Relaxed structures: BN

Hydrostatic pressure was applied to BN. The atoms and the lattice relaxed at each pressure.

BN (R3m), relaxed in BEEF-vdW (VASP) (doubtful: it relaxed to a cell whose proportions differ from the given one's by over 8%):
{"group": "R3m", "cell": {"a": 2.513, "c": 10.844}, "sites": [["B", "3a", 0, 0, 0.0007], ["N", "3a", 0, 0, 0.6674]]}

BN (R3m), relaxed in optB88-vdW (CP2K):
{"group": "R3m", "cell": {"a": 2.512, "c": 9.836}, "sites": [["B", "3a", 0, 0, 0.9998], ["N", "3a", 0, 0, 0.3327]]}

BN (R3m), at 1.5 GPa, relaxed in r2SCAN+rVV10 (our DFT code):
{"group": "R3m", "cell": {"a": 2.497, "c": 9.444}, "sites": [["B", "3a", 0, 0, 0.0005], ["N", "3a", 0, 0, 0.6676]]}

BN (R3m), at 1.5 GPa, relaxed in rVV10 (our DFT code):
{"group": "R3m", "cell": {"a": 2.513, "c": 9.609}, "sites": [["B", "3a", 0, 0, 0.9995], ["N", "3a", 0, 0, 0.3324]]}

BN (R3m), at 1.5 GPa, relaxed in BEEF-vdW (VASP):
{"group": "R3m", "cell": {"a": 2.509, "c": 10.058}, "sites": [["B", "3a", 0, 0, 0.0003], ["N", "3a", 0, 0, 0.6672]]}

BN (R3m), at 1.5 GPa, relaxed in optB88-vdW (CP2K):
{"group": "R3m", "cell": {"a": 2.508, "c": 9.507}, "sites": [["B", "3a", 0, 0, 0.9998], ["N", "3a", 0, 0, 0.3327]]}

BN (R3m), at 3 GPa, relaxed in r2SCAN+rVV10 (our DFT code):
{"group": "R3m", "cell": {"a": 2.494, "c": 9.216}, "sites": [["B", "3a", 0, 0, 0.0004], ["N", "3a", 0, 0, 0.6677]]}

BN (R3m), at 3 GPa, relaxed in rVV10 (our DFT code):
{"group": "R3m", "cell": {"a": 2.51, "c": 9.373}, "sites": [["B", "3a", 0, 0, 0.9996], ["N", "3a", 0, 0, 0.3323]]}

BN (R3m), at 3 GPa, relaxed in BEEF-vdW (VASP):
{"group": "R3m", "cell": {"a": 2.506, "c": 9.567}, "sites": [["B", "3a", 0, 0, 0.9995], ["N", "3a", 0, 0, 0.3324]]}

BN (R3m), at 3 GPa, relaxed in optB88-vdW (CP2K):
{"group": "R3m", "cell": {"a": 2.505, "c": 9.269}, "sites": [["B", "3a", 0, 0, 0.9999], ["N", "3a", 0, 0, 0.3326]]}

BN (R3m), at 4.5 GPa, relaxed in r2SCAN+rVV10 (our DFT code):
{"group": "R3m", "cell": {"a": 2.491, "c": 9.036}, "sites": [["B", "3a", 0, 0, 0], ["N", "3a", 0, 0, 0.3325]]}

BN (R3m), at 4.5 GPa, relaxed in rVV10 (our DFT code):
{"group": "R3m", "cell": {"a": 2.506, "c": 9.185}, "sites": [["B", "3a", 0, 0, 0], ["N", "3a", 0, 0, 0.3325]]}

BN (R3m), at 4.5 GPa, relaxed in BEEF-vdW (VASP):
{"group": "R3m", "cell": {"a": 2.503, "c": 9.302}, "sites": [["B", "3a", 0, 0, 0.9999], ["N", "3a", 0, 0, 0.3326]]}

BN (R3m), at 4.5 GPa, relaxed in optB88-vdW (CP2K):
{"group": "R3m", "cell": {"a": 2.502, "c": 9.081}, "sites": [["B", "3a", 0, 0, 0], ["N", "3a", 0, 0, 0.3325]]}

BN (R3m), at 6 GPa, relaxed in r2SCAN+rVV10 (our DFT code):
{"group": "R3m", "cell": {"a": 2.488, "c": 8.885}, "sites": [["B", "3a", 0, 0, 0], ["N", "3a", 0, 0, 0.3325]]}

BN (R3m), at 6 GPa, relaxed in rVV10 (our DFT code):
{"group": "R3m", "cell": {"a": 2.503, "c": 9.027}, "sites": [["B", "3a", 0, 0, 0.0003], ["N", "3a", 0, 0, 0.6678]]}

BN (R3m), at 6 GPa, relaxed in BEEF-vdW (VASP):
{"group": "R3m", "cell": {"a": 2.5, "c": 9.113}, "sites": [["B", "3a", 0, 0, 0], ["N", "3a", 0, 0, 0.3325]]}

BN (R3m), at 6 GPa, relaxed in optB88-vdW (CP2K):
{"group": "R3m", "cell": {"a": 2.499, "c": 8.924}, "sites": [["B", "3a", 0, 0, 0.0001], ["N", "3a", 0, 0, 0.3324]]}
